Relaxed structures: Al2SeS

One point defect at a time was put into strained Al2SeS: S vacancy; Al vacancy (next to 1 Al and 3 S); S interstitial. The perfect cell has 32 atoms. Its lattice was held, and the atoms relaxed.

Al2SeS (P-6m2), under +1.5% of biaxial strain in the (0001) plane (on the ordered crystal's own axes), relaxed in PBE+D3(BJ) (VASP):
{"group": "P-6m2", "cell": {"a": 3.691, "c": 15.857}, "sites": [["Al", "2h", "1/3", "2/3", 0.4192], ["Al", "2i", "2/3", "1/3", 0.081], ["S", "2h", "1/3", "2/3", 0.1439], ["Se", "2g", 0, 0, 0.3441]]}

A neutral S vacancy in Al2SeS (P-6m2), under +1.5% of biaxial strain in the (0001) plane (on the ordered crystal's own axes), 32-atom cell, relaxed in PBE+D3(BJ) (VASP):
{"group": "P3m1", "cell": {"a": 7.382, "c": 15.857}, "sites": [["Al", "1a", 0, 0, 0.0769], ["Al", "1a", 0, 0, 0.9155], ["Al", "1b", "1/3", "2/3", 0.4203], ["Al", "1b", "1/3", "2/3", 0.582], ["Al", "3d", 0.005, 0.5025, 0.0789], ["Al", "3d", 0.0215, 0.5107, 0.9159], ["Al", "3d", 0.3319, 0.166, 0.4214], ["Al", "3d", 0.332, 0.166, 0.5832], ["S", "1b", "1/3", "2/3", 0.1458], ["S", "3d", 0.3339, 0.1669, 0.1401], ["S", "3d", 0.3356, 0.1678, 0.8561], ["Se", "1c", "2/3", "1/3", 0.347], ["Se", "1c", "2/3", "1/3", 0.6571], ["Se", "3d", 0.1664, 0.3328, 0.3455], ["Se", "3d", 0.1675, 0.3351, 0.6586]]}

A neutral Al vacancy (next to 1 Al and 3 S) in Al2SeS (P-6m2), under +1.5% of biaxial strain in the (0001) plane (on the ordered crystal's own axes), 32-atom cell, spin-polarized, relaxed in PBE+D3(BJ) (VASP):
31
Lattice="-7.3816 0 0 3.6908 -6.3926 0 0 0 15.8572" pbc="T T T"
Al -3.549 -0.084 1.085
Al -1.75 -3.249 1.341
Al -7.29 -0.06 1.341
S 0.398 -4.17 1.511
S -5.419 -1.459 1.511
S -1.804 -1.091 2.303
S -3.296 -4.492 2.364
Se -1.782 -5.366 5.468
Se 1.892 -5.353 5.453
Se -3.647 -2.161 5.453
Se 0.048 -2.161 5.452
Al -3.638 -4.294 6.637
Al -1.801 -1.093 6.642
Al 0.055 -4.288 6.658
Al -5.487 -1.103 6.658
Al -3.646 -4.289 9.211
Al 0.042 -4.276 9.229
Al -5.504 -1.097 9.229
Al -1.805 -1.091 9.218
Se -1.804 -5.353 10.42
Se 1.89 -5.349 10.411
Se -3.652 -2.162 10.411
Se 0.032 -2.152 10.427
S -2.049 -0.95 13.474
S -0.206 -4.03 13.791
S -5.842 -1.006 13.791
S -4.17 -3.987 14.137
Al -0.21 -6.274 14.43
Al 3.375 -6.274 14.67
Al -2.108 -2.986 14.67
Al 1.43 -2.959 15.383

A neutral S interstitial in Al2SeS (P-6m2), under +1.5% of biaxial strain in the (0001) plane (on the ordered crystal's own axes), 32-atom cell, relaxed in PBE+D3(BJ) (VASP):
{"group": "Amm2", "cell": {"a": 15.857, "b": 7.382, "c": 12.785}, "sites": [["Al", "4c", 0.0801, 0, 0.1644], ["Al", "4c", 0.0807, 0, 0.6675], ["Al", "4c", 0.3768, 0, 0.9947], ["Al", "4c", 0.4166, 0, 0.5012], ["Al", "8f", 0.0804, 0.2486, 0.9184], ["Al", "8f", 0.4194, 0.2438, 0.2635], ["S", "2b", 0.5, 0, 0.9163], ["S", "4c", 0.354, 0, 0.1697], ["S", "4c", 0.3659, 0, 0.6754], ["S", "8f", 0.3359, 0.2292, 0.4183], ["Se", "4c", 0.1515, 0, 0.3325], ["Se", "4c", 0.1557, 0, 0.834], ["Se", "8f", 0.1565, 0.2489, 0.5844]]}
